Relaxed structures: ScCd2SbO6

In ScCd2SbO6, every Cd atom was replaced by Mn, Zn or Hg. Each began in the structure of ScCd2SbO6, and the atoms and the lattice relaxed within its symmetry.

ScMn2SbO6 (Fm-3m), spin-polarized, not the ground state, unstable to distortion according to a learned potential, relaxed in PBE (VASP):
{"group": "Fm-3m", "cell": {"a": 7.977}, "sites": [["Mn", "8c", 0.25, 0.25, 0.25], ["O", "24e", 0, 0, 0.2548], ["Sb", "4b", 0, 0, 0.5], ["Sc", "4a", 0, 0, 0]]}

ScHg2SbO6 (Fm-3m), held on the lattice of ScCd2SbO6, relaxed in PBE (VASP):
{"group": "Fm-3m", "cell": {"a": 8.044}, "sites": [["Hg", "8c", 0.25, 0.25, 0.25], ["O", "24e", 0, 0, 0.2553], ["Sb", "4b", 0, 0, 0.5], ["Sc", "4a", 0, 0, 0]]}
